Relaxed structures: Tl2GeSe3

In Tl2GeSe3, every Ge atom was replaced by Sn or Pb. Each began in the structure of Tl2GeSe3, and the atoms and the lattice relaxed within its symmetry.

Tl2GeSe3 (P-1), relaxed in PBEsol (VASP):
{"group": "P-1", "cell": {"a": 6.81, "b": 6.836, "c": 8.683, "alpha": 90.82, "beta": 111.31, "gamma": 113.86}, "sites": [["Ge", "2i", 0.4322, 0.0485, 0.312], ["Se", "2i", 0.2152, 0.9606, 0.4894], ["Se", "2i", 0.2332, 0.7693, 0.0774], ["Se", "2i", 0.4849, 0.5978, 0.7379], ["Tl", "2i", 0.1125, 0.443, 0.3337], ["Tl", "2i", 0.2506, 0.1737, 0.8944]]}

Tl2SnSe3 (P-1), relaxed in PBEsol (VASP):
{"group": "P-1", "cell": {"a": 6.47, "b": 7.181, "c": 7.957, "alpha": 78.91, "beta": 80.98, "gamma": 77.65}, "sites": [["Se", "2i", 0.1542, 0.3983, 0.6976], ["Se", "2i", 0.2604, 0.9125, 0.4428], ["Se", "2i", 0.3135, 0.8253, 0.9707], ["Sn", "2i", 0.3517, 0.0589, 0.6925], ["Tl", "2i", 0.1234, 0.2403, 0.0954], ["Tl", "2i", 0.4018, 0.4853, 0.297]]}

Tl2PbSe3 (P-1), held on the lattice of Tl2GeSe3, relaxed in PBEsol (VASP):
{"group": "P-1", "cell": {"a": 6.814, "b": 6.842, "c": 8.678, "alpha": 90.8, "beta": 111.31, "gamma": 113.9}, "sites": [["Pb", "2i", 0.4837, 0.9597, 0.7325], ["Se", "2i", 0.1238, 0.6401, 0.9544], ["Se", "2i", 0.1715, 0.8977, 0.3962], ["Se", "2i", 0.4597, 0.5303, 0.7092], ["Tl", "2i", 0.1386, 0.3187, 0.3825], ["Tl", "2i", 0.238, 0.2448, 0.9208]]}
